Relaxed structures: Li4NbO4

In Li4NbO4, every Nb atom was replaced by W or Re. Each began in the structure of Li4NbO4, and the atoms and the lattice relaxed within its symmetry.

Li4WO4 (I4/m), relaxed in PBEsol (Quantum ESPRESSO):
{"group": "I4/m", "cell": {"a": 7.708, "c": 3.059}, "sites": [["Li", "8h", 0.1527, 0.3274, 0], ["O", "8h", 0.0785, 0.7637, 0], ["W", "2a", 0, 0, 0]]}
